Relaxed structures: SnSi2Ge3

The amount of P in SnSi2Ge3 was varied, by putting it in place of one Ge atom (site 6 of 6) in cells of 48, 24 and 12 atoms. In each cell the atoms and the lattice relaxed.

SnSi2Ge3 (Cm), relaxed in PBEsol:
{"group": "Cm", "cell": {"a": 17.665, "b": 4.045, "c": 8.111, "beta": 103.35}, "sites": [["Ge", "2a", 0.0863, 0, 0.7814], ["Ge", "2a", 0.0904, 0, 0.3047], ["Ge", "2a", 0.2411, 0.5, 0.6188], ["Ge", "2a", 0.2483, 0.5, 0.1287], ["Ge", "2a", 0.4083, 0, 0.9717], ["Ge", "2a", 0.4243, 0, 0.4453], ["Si", "2a", 0.0047, 0, 0.4947], ["Si", "2a", 0.1665, 0.5, 0.8332], ["Si", "2a", 0.1667, 0.5, 0.3343], ["Si", "2a", 0.3297, 0, 0.1728], ["Sn", "2a", 0.0002, 0, 0.0047], ["Sn", "2a", 0.3334, 0, 0.6596]]}

P substituting for Ge (site 6 of 6) in SnSi2Ge3 (Cm), 4.17% P, relaxed in PBEsol:
48
Lattice="8.8256 6.0669 0.0004 6.9697 -2.0248 7.8878 1.8559 -8.0865 -7.8821" pbc="T T T"
Sn 10.674 -2.021 -7.826
Ge 6.019 -6.064 -6.874
Si 7.352 -4.024 -6.521
Ge 11.722 -2.026 -5.451
Si 4.183 -6.067 -5.253
Ge 8.508 -4.045 -4.349
Ge 8.537 0 -4.348
Si 1.013 -4.033 -3.982
Si 9.867 -2.029 -3.931
Ge 4.946 -6.104 -3.006
Ge 13.774 -4.013 -3.004
Ge 4.956 -2.018 -2.999
Sn 6.538 -8.091 -2.681
Sn 6.479 -4.057 -2.676
Sn 6.508 0.005 -2.691
Ge 10.744 -6.044 -1.731
P 10.758 -2.025 -1.723
Ge 10.745 2.004 -1.73
Si 12.049 -4 -1.329
Si 3.245 -2.033 -1.317
Si 12.049 -0.047 -1.325
Ge 7.261 -8.095 -0.214
Ge 7.275 -4.06 -0.235
Ge 7.275 0.014 -0.241
Ge 7.256 4.051 -0.218
Sn 8.827 -6.081 0.05
Sn 8.828 -2.023 0.044
Sn 8.823 2.036 0.045
Ge 12.959 -4.024 1.012
Ge 4.149 -2.022 1
Ge 12.978 -0.024 1.012
Si 5.502 -4.04 1.347
Si 14.34 -2.037 1.382
Si 5.512 -0.013 1.354
Ge 9.856 -6.068 2.418
Ge 9.883 -2.024 2.413
Ge 9.859 2.028 2.411
Si 11.151 -4.052 2.646
Si 11.155 0.01 2.641
Si 11.157 4.042 2.633
Ge 6.644 -4.042 3.508
Ge 6.675 -0.003 3.495
Si 7.985 -2.028 3.889
Si 7.985 2.024 3.896
Ge 11.929 0.005 4.886
Sn 13.463 2.037 5.216
Ge 8.902 -2.022 6.161
Si 10.22 0.015 6.574

P substituting for Ge (site 6 of 6) in SnSi2Ge3 (Cm), 8.33% P, relaxed in PBEsol:
24
Lattice="-0.0051 8.1204 -0.0067 1.8524 0.0054 -7.9103 -8.7434 -2.0247 0.0144" pbc="T T T"
Sn -6.888 2.04 -7.855
Sn -6.882 6.103 -7.846
Ge -2.794 -0.014 -6.909
Ge -2.769 4.089 -6.904
Si -1.449 2.016 -6.56
Si -1.421 6.122 -6.536
Ge -5.873 2.035 -5.483
Ge -5.843 6.097 -5.464
Si -4.585 0.014 -5.263
Si -4.582 4.059 -5.267
Ge -0.325 2.029 -4.37
Ge -0.267 6.102 -4.376
Si -7.739 2.031 -3.987
Si -7.706 6.113 -3.943
Ge -3.849 -0.027 -3.01
Ge -3.85 4.093 -3.013
Sn -2.345 2.033 -2.675
Sn -2.278 6.095 -2.704
Ge -6.845 2.037 -1.736
P -6.829 6.091 -1.728
Si -5.568 -0.034 -1.329
Si -5.56 4.105 -1.326
Ge -1.539 2.032 -0.238
Ge -1.537 6.087 -0.245

P substituting for Ge (site 6 of 6) in SnSi2Ge3 (Cm), 16.7% P, relaxed in PBEsol:
12
Lattice="-0.0058 4.1119 -0.0069 -1.826 -0.0108 7.8217 8.6443 -2.0681 -0.0038" pbc="T T T"
Sn 0.031 0.001 0.038
Ge 4.074 2.043 0.952
Si 5.412 -0.009 1.333
Ge 1.059 -0.009 2.415
Si 2.292 2.047 2.595
Ge 6.539 -0.013 3.523
Si -0.806 0.003 3.928
Ge 2.969 2.043 4.854
Sn 4.486 -0.012 5.15
P 0.097 -0.014 6.102
Si 1.208 2.044 6.479
Ge 5.335 -0.023 7.557
